Relaxed structures: Cs2Te

Films of Cs2Te with (001) faces were cut to different thicknesses. Each has the bulk's composition, and bare surfaces. The in-plane lattice was held at the bulk's, and all atoms relaxed.

Cs2Te (Pnma), relaxed in PBEsol (Quantum ESPRESSO):
{"group": "Pnma", "cell": {"a": 9.234, "b": 5.705, "c": 11.375}, "sites": [["Cs", "4c", 0.0327, 0.25, 0.6752], ["Cs", "4c", 0.1476, 0.25, 0.0706], ["Te", "4c", 0.2447, 0.25, 0.3833]]}

The (001) surface of Cs2Te (Pnma), 5.7 Å film, relaxed in PBEsol (Quantum ESPRESSO):
6
Lattice="9.2405 0 0 0 5.7031 0 0 0 16.9758" pbc="T T F"
Cs 3.864 1.426 6.699
Cs 8.301 4.277 6.864
Te 2.339 4.277 8.326
Te 6.902 1.426 8.65
Cs 0.939 1.426 10.112
Cs 5.376 4.277 10.277

The (001) surface of Cs2Te (Pnma), 11.4 Å film, relaxed in PBEsol (Quantum ESPRESSO):
12
Lattice="9.2405 0 0 0 5.7031 0 0 0 22.6722" pbc="T T F"
Cs 4.418 1.426 6.601
Cs 8.038 4.277 7.427
Te 2.443 4.277 7.523
Cs 1.384 1.426 9.523
Te 6.904 1.426 9.525
Cs 4.535 4.277 10.577
Cs 9.155 4.277 12.095
Te 2.283 1.426 13.147
Cs 6.004 1.426 13.149
Te 7.063 4.277 15.149
Cs 3.418 4.277 15.246
Cs 9.038 1.426 16.071

The (001) surface of Cs2Te (Pnma), 17.1 Å film, relaxed in PBEsol (Quantum ESPRESSO):
18
Lattice="9.2405 0 0 0 5.7031 0 0 0 28.3685" pbc="T T F"
Cs 4.388 1.426 6.617
Te 2.381 4.277 7.458
Cs 7.957 4.277 7.495
Cs 1.3 1.426 9.438
Te 6.836 1.426 9.618
Cs 4.386 4.277 10.589
Cs 9.025 4.277 12.162
Te 2.258 1.426 12.991
Cs 6.005 1.426 13.253
Cs 3.235 4.277 15.115
Te 6.982 4.277 15.377
Cs 0.215 1.426 16.206
Cs 4.855 1.426 17.779
Te 2.404 4.277 18.751
Cs 7.941 4.277 18.931
Cs 1.284 1.426 20.874
Te 6.86 1.426 20.91
Cs 4.852 4.277 21.752

The (001) surface of Cs2Te (Pnma), 22.8 Å film, relaxed in PBEsol (Quantum ESPRESSO):
24
Lattice="9.2405 0 0 0 5.7031 0 0 0 34.0649" pbc="T T F"
Cs 4.42 1.426 6.612
Te 2.405 4.277 7.433
Cs 7.977 4.277 7.507
Cs 1.322 1.426 9.412
Te 6.863 1.426 9.636
Cs 4.399 4.277 10.576
Cs 9.052 4.277 12.18
Te 2.301 1.426 12.952
Cs 6.055 1.426 13.285
Cs 3.302 4.277 15.054
Te 7.028 4.277 15.441
Cs 0.317 1.426 16.213
Cs 4.938 1.426 17.852
Te 2.408 4.277 18.624
Cs 7.922 4.277 19.011
Cs 1.435 1.426 20.78
Te 6.922 1.426 21.113
Cs 4.431 4.277 21.884
Cs 9.02 4.277 23.489
Te 2.242 1.426 24.428
Cs 5.942 1.426 24.653
Cs 3.357 4.277 26.558
Te 7.026 4.277 26.631
Cs 9.041 1.426 27.453
